Crystal record: Mg2HgZnTe4 (I-42m)

Mg2HgZnTe4 was modelled from Mg2HgZnS4 (I-42m) by replacing S by Te.

How was it computed?
Structure relaxed by r2SCAN in our DFT code. Also run on that structure: the hybrid HSE06 (VASP). Relaxed separately: PBEsol (our DFT code).

Computing times, on virtual CPUs of a shared AMD EPYC server
Method | k-points | One run
r2SCAN (our DFT code) | 6×6×6 | 1.7 min on 1 CPU
PBEsol (our DFT code) | 6×6×6 | 58 s on 1 CPU
r2SCAN+rVV10 (VASP) | 6×6×6 | not given
M06-2X (VASP) | 3×3×3 | not given
HSE06 (VASP) | 3×3×3 | not given
One run is the wall time to compute the 8-atom cell from scratch, at fixed geometry with those k-points, plus any analysis of its bands, orbitals and charges, which differs between methods.

Spin-orbit coupling is left out of the properties listed below, though the crystal holds Hg and Te.

What does the calculation predict?
Band gap (eV): r2SCAN gives 1.46, HSE06 gives 1.84, PBEsol gives 1.01
Formation energy (eV/atom): r2SCAN gives −0.708, PBEsol gives −0.536
Volume per atom (Å³): r2SCAN gives 32.79, PBEsol gives 32.16
Mean static permittivity: r2SCAN gives 11.0
Bulk modulus (GPa): PBEsol gives 40

In r2SCAN the gap is direct; the valence edge is mainly Te p. M06-2X typically makes a semiconductor's gap 2.3 eV too wide. The hybrid M06-2X in the program VASP disagrees on the band gap, giving 4.11 eV. VdW-DF2 in the program VASP disagrees on the volume per atom, giving 36.06 Å³.

What is known of its stability?
At 0 K, r2SCAN finds no imaginary vibration at the zone centre.

Where are the atoms?
data_Mg2HgZnTe4
_symmetry_space_group_name_H-M 'I-42m'
_symmetry_Int_Tables_number 121
_cell_length_a 6.413
_cell_length_b 6.413
_cell_length_c 12.757
_cell_angle_alpha 90
_cell_angle_beta 90
_cell_angle_gamma 90
loop_
_atom_site_label
_atom_site_fract_x
_atom_site_fract_y
_atom_site_fract_z
Mg1 0 0.5 0.25
Te1 0.2634 0.2634 0.123
Zn1 0 0 0.5
Hg1 0 0 0